Relaxed structures: In3Ga3Al2P8

In In3Ga3Al2P8, one P atom in 16 (next to 1 Al, 1 Ga and 2 In) was replaced by Si, S or Ge. All runs used one cell of 32 atoms, in which the atoms and the lattice relaxed.

In3Ga3Al2P8 (Pmm2), relaxed in r2SCAN:
{"group": "Pmm2", "cell": {"a": 3.973, "b": 7.948, "c": 11.291}, "sites": [["Al", "1b", 0, 0.5, 0.2397], ["Al", "1b", 0, 0.5, 0.7594], ["Ga", "1a", 0, 0, 0.7599], ["Ga", "2h", 0.5, 0.2538, 0.9952], ["In", "1a", 0, 0, 0.2403], ["In", "2h", 0.5, 0.2555, 0.5048], ["P", "1c", 0.5, 0, 0.3754], ["P", "1c", 0.5, 0, 0.8795], ["P", "1d", 0.5, 0.5, 0.3584], ["P", "1d", 0.5, 0.5, 0.8751], ["P", "2g", 0, 0.2515, 0.6435], ["P", "2g", 0, 0.2616, 0.1126]]}

In3Ga3Al2P8 (Pmm2), relaxed in PBEsol:
{"group": "Pmm2", "cell": {"a": 3.963, "b": 7.926, "c": 11.245}, "sites": [["Al", "1d", 0.5, 0.5, 0.24], ["Al", "1d", 0.5, 0.5, 0.7592], ["Ga", "1c", 0.5, 0, 0.7598], ["Ga", "2g", 0, 0.2535, 0.9952], ["In", "1c", 0.5, 0, 0.2404], ["In", "2g", 0, 0.2554, 0.5048], ["P", "1a", 0, 0, 0.3753], ["P", "1a", 0, 0, 0.8793], ["P", "1b", 0, 0.5, 0.3589], ["P", "1b", 0, 0.5, 0.8753], ["P", "2h", 0.5, 0.2511, 0.6432], ["P", "2h", 0.5, 0.2612, 0.1126]]}

Si substituting for P (next to 1 Al, 1 Ga and 2 In) in In3Ga3Al2P8 (Pmm2), 1 in 16, relaxed in r2SCAN:
32
Lattice="7.8916 0 0 0 -7.9532 0.004 -3.9458 0.0058 -11.42" pbc="T T T"
Ga 0.026 -5.931 -11.378
Ga 3.92 -5.931 -11.378
Ga 0.007 -2.009 -11.36
Ga 3.939 -2.009 -11.36
P 0.009 -7.931 -10.055
P 3.937 -7.931 -10.055
P 0.018 -3.982 -10.016
P 3.928 -3.982 -10.016
Ga -1.973 -7.944 -8.691
Ga 1.973 -7.943 -8.675
Al -1.973 -4.021 -8.72
Al 1.973 -3.971 -8.664
P -1.973 -5.952 -7.355
Si -1.973 -1.995 -7.39
P 1.973 -5.945 -7.346
P 1.973 -1.988 -7.335
In -0.005 -5.915 -5.767
In 3.95 -5.915 -5.767
In -0.031 -2.032 -5.712
In 3.977 -2.032 -5.712
P 0.022 -7.936 -4.27
P 3.924 -7.936 -4.27
P 0.015 -3.987 -4.073
P 3.931 -3.987 -4.073
In 5.919 -0.002 -2.756
In 1.973 -7.941 -2.698
Al 1.973 -3.987 -2.709
Al 5.919 -3.976 -2.742
P 1.973 -5.866 -1.254
P 5.919 -5.873 -1.316
P 1.973 -2.08 -1.274
P 5.919 -2.078 -1.296

Si substituting for P (next to 1 Al, 1 Ga and 2 In) in In3Ga3Al2P8 (Pmm2), 1 in 16, relaxed in PBEsol:
32
Lattice="7.8659 0 0 0 -7.9296 0.0041 -3.933 0.0059 -11.379" pbc="T T T"
Ga 0.029 -5.916 -11.338
Ga 3.904 -5.916 -11.338
Ga 0.007 -1.999 -11.318
Ga 3.926 -1.999 -11.318
P 0.009 -7.907 -10.016
P 3.924 -7.907 -10.016
P 0.019 -3.97 -9.982
P 3.914 -3.97 -9.982
Ga -1.966 -7.917 -8.658
Al -1.966 -4.01 -8.688
Ga 1.966 -7.921 -8.64
Al 1.966 -3.957 -8.628
Si -1.966 -1.988 -7.363
P -1.966 -5.937 -7.325
P 1.966 -5.93 -7.317
P 1.966 -1.979 -7.302
In -0.004 -5.897 -5.746
In 3.937 -5.897 -5.746
In -0.03 -2.027 -5.691
In 3.963 -2.027 -5.691
P 0.024 -7.913 -4.257
P 3.909 -7.913 -4.257
P 0.016 -3.977 -4.066
P 3.917 -3.977 -4.066
In 5.899 -0.004 -2.751
In 1.966 -7.915 -2.687
Al 1.966 -3.976 -2.7
Al 5.899 -3.963 -2.737
P 5.899 -5.86 -1.317
P 1.966 -2.071 -1.269
P 5.899 -2.068 -1.292
P 1.966 -5.851 -1.245

S substituting for P (next to 1 Al, 1 Ga and 2 In) in In3Ga3Al2P8 (Pmm2), 1 in 16, relaxed in r2SCAN:
32
Lattice="7.9259 0 0 0 -8.0341 0.0236 -3.963 0.0338 -11.2415" pbc="T T T"
Ga -0.009 -5.951 -11.161
Ga 3.972 -5.951 -11.161
Ga -0.007 -2.006 -11.176
Ga 3.97 -2.006 -11.176
P 0.002 -7.997 -9.887
P 3.961 -7.997 -9.887
P -0.012 -3.971 -9.825
P 3.975 -3.971 -9.825
Ga -1.981 -7.902 -8.567
Ga 1.981 -7.985 -8.539
Al -1.981 -4.007 -8.512
Al 1.981 -3.998 -8.539
P 1.981 -1.988 -7.273
P -1.981 -5.957 -7.208
P 1.981 -5.984 -7.233
S -1.981 -2.025 -7.237
In 0.008 -5.977 -5.658
In 3.955 -5.977 -5.658
In 0.07 -2.073 -5.618
In 3.893 -2.073 -5.618
P -0.02 0.006 -4.236
P 3.983 0.006 -4.236
P -0.002 -4.032 -4.01
P 3.965 -4.032 -4.01
Al 1.981 -4.022 -2.662
Al 5.944 -4.013 -2.66
In 1.981 -0.006 -2.705
In 5.944 0.005 -2.663
P 1.981 -5.936 -1.258
P 1.981 -2.101 -1.271
P 5.944 -2.103 -1.254
P 5.944 -5.914 -1.247

S substituting for P (next to 1 Al, 1 Ga and 2 In) in In3Ga3Al2P8 (Pmm2), 1 in 16, relaxed in PBEsol:
32
Lattice="7.9114 0 0 0 -7.9998 0.0209 -3.9557 0.0299 -11.2037" pbc="T T T"
Ga -0.011 -5.933 -11.124
Ga 3.967 -5.933 -11.124
Ga -0.007 -2.001 -11.145
Ga 3.963 -2.001 -11.145
P 0.004 -7.971 -9.854
P 3.952 -7.971 -9.854
P -0.012 -3.957 -9.795
P 3.967 -3.957 -9.795
Ga 1.978 -7.956 -8.508
Ga -1.978 -7.879 -8.547
Al -1.978 -3.987 -8.486
Al 1.978 -3.986 -8.51
P 1.978 -5.965 -7.207
P -1.978 -5.943 -7.182
S -1.978 -1.997 -7.214
P 1.978 -1.981 -7.246
In 0.009 -5.952 -5.642
In 3.946 -5.952 -5.642
In 0.07 -2.063 -5.599
In 3.885 -2.063 -5.599
P -0.021 0.007 -4.218
P 3.976 0.007 -4.218
P -0.005 -4.017 -4.001
P 3.96 -4.017 -4.001
Al 1.978 -4.005 -2.661
Al 5.934 -3.998 -2.654
In 1.978 -0.007 -2.701
In 5.934 0.006 -2.656
P 1.978 -5.915 -1.255
P 1.978 -2.09 -1.269
P 5.934 -5.893 -1.236
P 5.934 -2.09 -1.25

Ge substituting for P (next to 1 Al, 1 Ga and 2 In) in In3Ga3Al2P8 (Pmm2), 1 in 16, relaxed in r2SCAN:
32
Lattice="7.8943 0 0 0 -7.9607 0.0041 -3.9471 0.0058 -11.432" pbc="T T T"
Ga 0.031 -5.936 -11.395
Ga 3.916 -5.936 -11.395
Ga 0.007 -2.011 -11.373
Ga 3.94 -2.011 -11.373
P 0.013 -7.936 -10.07
P 3.934 -7.936 -10.07
P 0.022 -3.988 -10.03
P 3.925 -3.988 -10.03
Ga -1.974 -7.929 -8.719
Ga 1.974 -7.949 -8.683
Al -1.974 -4.044 -8.746
Al 1.974 -3.975 -8.671
P -1.974 -5.956 -7.359
P 1.974 -5.95 -7.353
Ge -1.974 -2.003 -7.407
P 1.974 -1.99 -7.343
In -0.002 -5.921 -5.771
In 3.949 -5.921 -5.771
In -0.014 -2.034 -5.701
In 3.961 -2.034 -5.701
P 0.024 -7.939 -4.27
P 3.923 -7.939 -4.27
P 0.017 -3.996 -4.072
P 3.93 -3.996 -4.072
In 5.921 -0.004 -2.76
In 1.974 -7.944 -2.696
Al 1.974 -3.994 -2.705
Al 5.921 -3.979 -2.745
P 5.921 -5.879 -1.324
P 1.974 -2.081 -1.275
P 5.921 -2.08 -1.298
P 1.974 -5.871 -1.249

Ge substituting for P (next to 1 Al, 1 Ga and 2 In) in In3Ga3Al2P8 (Pmm2), 1 in 16, relaxed in PBEsol:
32
Lattice="7.8686 0 0 0 -7.9377 0.0042 -3.9343 0.006 -11.3924" pbc="T T T"
Ga 0.035 -5.921 -11.356
Ga 3.899 -5.921 -11.356
Ga 0.007 -2.001 -11.333
Ga 3.927 -2.001 -11.333
P 0.014 -7.912 -10.033
P 3.92 -7.912 -10.033
P 0.024 -3.976 -9.999
P 3.91 -3.976 -9.999
Ga -1.967 -7.901 -8.689
Al -1.967 -4.036 -8.718
Ga 1.967 -7.928 -8.648
Al 1.967 -3.961 -8.636
Ge -1.967 -1.996 -7.382
P -1.967 -5.942 -7.328
P 1.967 -5.936 -7.325
P 1.967 -1.98 -7.311
In -0.001 -5.904 -5.75
In 3.936 -5.904 -5.75
In -0.013 -2.029 -5.679
In 3.948 -2.029 -5.679
P 0.027 -7.917 -4.256
P 3.907 -7.917 -4.256
P 0.019 -3.986 -4.065
P 3.916 -3.986 -4.065
In 5.901 -0.006 -2.755
In 1.967 -7.918 -2.684
Al 1.967 -3.984 -2.695
Al 5.901 -3.966 -2.74
P 5.901 -5.867 -1.327
P 1.967 -2.071 -1.27
P 5.901 -2.071 -1.294
P 1.967 -5.856 -1.239
